Relaxed structures: YAl2Ge2

Superlattices of YAl2Ge2 and YAl2Si2 were built with (0001) interfaces. Each has n planes of Ge and then n of Si, and n was varied. Each stands free: its atoms and lattice relaxed, so the two kinds of layer share one in-plane lattice. The two pure crystals are given unstrained, in the same structure.

YAl2SiGe (P3m1), 3 + 3 superlattice, relaxed in PBEsol (VASP):
{"group": "P3m1", "cell": {"a": 4.204, "c": 19.561}, "sites": [["Al", "1a", 0, 0, 0.1215], ["Al", "1a", 0, 0, 0.4504], ["Al", "1a", 0, 0, 0.7838], ["Al", "1c", "2/3", "1/3", 0.2186], ["Al", "1c", "2/3", "1/3", 0.5474], ["Al", "1c", "2/3", "1/3", 0.8809], ["Ge", "1a", 0, 0, 0.9146], ["Ge", "1c", "2/3", "1/3", 0.087], ["Ge", "1c", "2/3", "1/3", 0.7504], ["Si", "1a", 0, 0, 0.2491], ["Si", "1a", 0, 0, 0.579], ["Si", "1c", "2/3", "1/3", 0.4191], ["Y", "1b", "1/3", "2/3", 0.0008], ["Y", "1b", "1/3", "2/3", 0.3341], ["Y", "1b", "1/3", "2/3", 0.6633]]}
